Crystal record: Mo2O2I7Cl (P1)

This crystal was built from MoOCl4 (I4) by replacing 87.5% of the Cl by I in an ordered pattern.

We optimised the atoms and lattice with plane-wave r2SCAN+rVV10 in VASP. We then ran mTASK (VASP) on the result. For comparison we relaxed it with rev-vdW-DF2 (VASP).

Computing times, on virtual CPUs of a shared Intel Xeon server
Method | k-points | One run
r2SCAN+rVV10 (VASP) | 5×5×4 | not given
rev-vdW-DF2 (VASP) | 5×5×4 | not given
mTASK (VASP) | 5×5×4 | not given
HSE06 (VASP) | 3×3×3 | not given
PBEsol+DMFT (w2dynamics) | 6×6×6 | 16 min on 16 CPUs
One run is the wall time to compute the 12-atom cell from scratch, at fixed geometry with those k-points, plus any analysis of its bands, orbitals and charges, which differs between methods. DMFT's k-points and times are for primitive cells, which can have fewer atoms, and one run covers its bands and all the iterations of its loop.

The cell's proportions changed by 25% as it relaxed. The formation energy's elemental references include the I2 molecule. mTASK is a more strongly nonlocal form of the meta-GGA TASK, made for the gaps of low-dimensional materials. The density of states is a broadened average over interpolated bands, and can be 20% or more from the value at the Fermi level itself.

The crystal is triclinic, P1 (No. 1), with a = 7.123 Å, b = 7.172 Å, c = 7.525 Å, α = 74.9°, β = 74.5°, γ = 83.6°. Its sites are O (0.995, 0.998, 0.290), (0.994, 0.999, 0.789); I (0.797, 0.346, 0.006), (0.801, 0.350, 0.500), (0.335, 0.176, 0.911), (0.338, 0.177, 0.409), (0.195, 0.651, 0.077), (0.199, 0.652, 0.573), (0.657, 0.817, 0.672); Cl (0.701, 0.837, 0.155); Mo (0.993, 0.997, 0.039), (0.996, 0.999, 0.537).

Method | Formation energy (eV/atom) | Volume per atom (Å³) | Density of states within 0.4 eV of E_F (states/eV per atom)
r2SCAN+rVV10 | −0.938 | 29.77 | 0.46
rev-vdW-DF2 | −0.948 | 29.34 | 0.54
mTASK | n/a | n/a | 0.35

It has no band gap in r2SCAN+rVV10, and the states at the Fermi level are mainly I p and Mo d. Dynamical mean-field theory (PBEsol+DMFT in w2dynamics; U = 3.7 eV and J = 0.53 eV on Mo d; a static U of 4 eV on Cl p and 3 eV on I p and 8 eV on O p) describes the paramagnet at 600 K. Such results depend on U and J, and some true Mott insulators stay metals. The paramagnet is a Fermi liquid. It has a mass enhancement of 1.1 and no large unscreened d moment.